Relaxed structures: Ti5MnIr6

In Ti5MnIr6, one Ti atom in 10 (next to 8 Ir and 4 Ti) was replaced by V, Hf or Ta. All runs used one cell of 24 atoms, in which the atoms and the lattice relaxed.

Ti5MnIr6 (P2/m), spin-polarized, not the ground state, relaxed in r2SCAN:
{"group": "P2/m", "cell": {"a": 4.511, "b": 5.871, "c": 6.79, "beta": 100.31}, "sites": [["Ir", "2j", 0.5, 0.2476, 0], ["Ir", "4o", 0.1959, 0.2511, 0.3455], ["Mn", "1b", 0, 0.5, 0], ["Ti", "1a", 0, 0, 0], ["Ti", "2m", 0.3122, 0, 0.6702], ["Ti", "2n", 0.3105, 0.5, 0.6784]]}

V substituting for Ti (next to 8 Ir and 4 Ti) in Ti5MnIr6 (P2/m), 1 in 10, spin-polarized, not the ground state, relaxed in r2SCAN:
24
Lattice="-4.5054 5.8614 0.0365 -4.5054 -5.8614 0.0365 3.3149 0 6.6438" pbc="T T T"
Ir -2.116 -1.452 0.084
Ir -6.671 -1.449 0.082
Ir -6.671 1.449 0.082
Ir -2.116 1.452 0.084
Ti -1.856 -2.957 2.192
Ti -1.848 0 2.233
Ti -1.856 2.957 2.192
Ir -4.116 -4.397 2.295
Ir -4.087 -1.471 2.317
Ti -6.36 0 2.26
Ir -4.087 1.471 2.317
Ir -4.116 4.397 2.295
Ir -1.735 -1.478 4.345
Ir -1.735 1.478 4.345
Ir -1.669 -4.401 4.375
Ir -1.669 4.401 4.375
Ti -3.923 0 4.498
V 0.555 0 4.515
Ti -3.948 -3.025 4.577
Ti -3.948 3.025 4.577
Ti -1.062 0 6.58
Mn -1.109 -2.912 6.664
Ti -5.604 0 6.686
Mn -1.109 2.912 6.664

V substituting for Ti (next to 8 Ir and 4 Ti) in Ti5MnIr6 (P2/m), 1 in 10, spin-polarized, not the ground state, relaxed in PBEsol:
24
Lattice="-4.4993 5.7685 -0.0225 -4.4993 -5.7685 -0.0225 3.3972 0 6.6152" pbc="T T T"
Ir -6.733 -1.453 -0.033
Ir -2.216 -1.443 -0.007
Ti -8.965 0 -0.04
Ir -2.216 1.443 -0.007
Ir -6.733 1.453 -0.033
Ti -1.714 -2.895 2.119
Ti -6.25 0 2.14
Ti -1.714 2.895 2.119
Ir -3.991 -4.329 2.247
Ir -3.984 -1.465 2.242
Ti -1.765 0 2.158
Ir -3.984 1.465 2.242
Ir -3.991 4.329 2.247
Ir -1.628 -4.321 4.332
Ir -1.643 -1.452 4.312
Ir -1.643 1.452 4.312
Ir -1.628 4.321 4.332
Ti -3.863 0 4.397
Ti -3.917 -2.941 4.47
V 0.606 0 4.464
Ti -3.917 2.941 4.47
Ti -1.055 0 6.541
Mn -1.084 -2.885 6.591
Mn -1.084 2.885 6.591

Hf substituting for Ti (next to 8 Ir and 4 Ti) in Ti5MnIr6 (P2/m), 1 in 10, spin-polarized, not the ground state, relaxed in r2SCAN:
24
Lattice="-4.5268 5.9182 0.024 -4.5268 -5.9182 0.024 3.3493 0 6.6839" pbc="T T T"
Ti -0.014 0 0
Ir -2.205 -1.493 0.081
Ti -4.585 0 0.093
Ir -2.205 1.493 0.081
Ti -1.792 -3.041 2.169
Ti -6.295 0 2.192
Ti -1.827 0 2.239
Ti -1.792 3.041 2.169
Ir -4.124 -4.413 2.259
Ir -4.124 4.413 2.259
Ir -4.008 -1.494 2.365
Ir -4.008 1.494 2.365
Ir -1.557 -4.419 4.445
Ir -1.698 -1.509 4.368
Ir -1.698 1.509 4.368
Ir -1.557 4.419 4.445
Ti -3.866 0 4.5
Hf 0.638 0 4.508
Ti -3.894 -2.986 4.556
Ti -3.894 2.986 4.556
Mn -1.186 -2.852 6.698
Ir -3.524 -1.471 6.673
Ir -3.524 1.471 6.673
Mn -1.186 2.852 6.698

Hf substituting for Ti (next to 8 Ir and 4 Ti) in Ti5MnIr6 (P2/m), 1 in 10, spin-polarized, not the ground state, relaxed in PBEsol:
24
Lattice="-4.5135 5.835 -0.0088 -4.5135 -5.835 -0.0088 3.3877 0 6.6467" pbc="T T T"
Ti -4.54 0 0.034
Ir -2.169 -1.497 0.077
Ir -2.169 1.497 0.077
Ir -4.163 -4.341 2.135
Ir -4.163 4.341 2.135
Ti -1.792 -3.04 2.159
Ti -6.311 0 2.169
Ti -1.829 0 2.202
Ti -1.792 3.04 2.159
Ir -3.996 -1.478 2.29
Ir -3.996 1.478 2.29
Ir -1.662 -1.498 4.333
Ir -1.662 1.498 4.333
Ti -3.806 0 4.431
Hf 0.694 0 4.438
Ir -1.477 -4.351 4.456
Ti -3.858 -2.976 4.48
Ti -3.858 2.976 4.48
Ir -1.477 4.351 4.456
Mn -1.116 -2.752 6.625
Ir -3.451 -1.466 6.591
Ti -5.638 0 6.618
Ir -3.451 1.466 6.591
Mn -1.116 2.752 6.625

Ta substituting for Ti (next to 8 Ir and 4 Ti) in Ti5MnIr6 (P2/m), 1 in 10, spin-polarized, not the ground state, relaxed in r2SCAN:
24
Lattice="-4.529 5.874 0.0074 -4.529 -5.874 0.0074 3.3751 0 6.691" pbc="T T T"
Ir -6.788 -1.459 0.012
Ir -2.182 -1.469 0.049
Ti -4.514 0 0.019
Ir -6.788 1.459 0.012
Ir -2.182 1.469 0.049
Ti -1.797 -2.974 2.169
Ti -6.326 0 2.207
Ti -1.839 0 2.21
Ti -1.797 2.974 2.169
Ir -4.097 -4.398 2.275
Ir -4.041 -1.484 2.325
Ir -4.041 1.484 2.325
Ir -4.097 4.398 2.275
Ir -1.617 -4.395 4.394
Ir -1.686 -1.481 4.354
Ir -1.686 1.481 4.354
Ir -1.617 4.395 4.394
Ti -3.891 0 4.491
Ta 0.608 0 4.526
Ti -3.918 -2.957 4.557
Ti -3.918 2.957 4.557
Mn -1.123 -2.884 6.682
Ti -5.638 0 6.7
Mn -1.123 2.884 6.682

Ta substituting for Ti (next to 8 Ir and 4 Ti) in Ti5MnIr6 (P2/m), 1 in 10, spin-polarized, not the ground state, relaxed in PBEsol:
24
Lattice="-4.518 5.799 -0.0271 -4.518 -5.799 -0.0271 3.4179 0 6.6524" pbc="T T T"
Ir -2.223 -1.469 0.016
Ti -4.532 0 -0.007
Ir -2.223 1.469 0.016
Ti -1.721 -2.935 2.124
Ti -6.27 0 2.14
Ti -1.721 2.935 2.124
Ir -4.036 -4.331 2.209
Ti -1.787 0 2.172
Ir -4.036 4.331 2.209
Ir -3.989 -1.471 2.259
Ir -3.989 1.471 2.259
Ir -1.643 -1.471 4.328
Ir -1.643 1.471 4.328
Ir -1.58 -4.33 4.366
Ti -3.85 0 4.421
Ir -1.58 4.33 4.366
Ti -3.901 -2.917 4.482
Ta 0.648 0 4.47
Ti -3.901 2.917 4.482
Mn -1.093 -2.848 6.615
Ir -3.374 -1.458 6.605
Ti -5.605 0 6.596
Ir -3.374 1.458 6.605
Mn -1.093 2.848 6.615
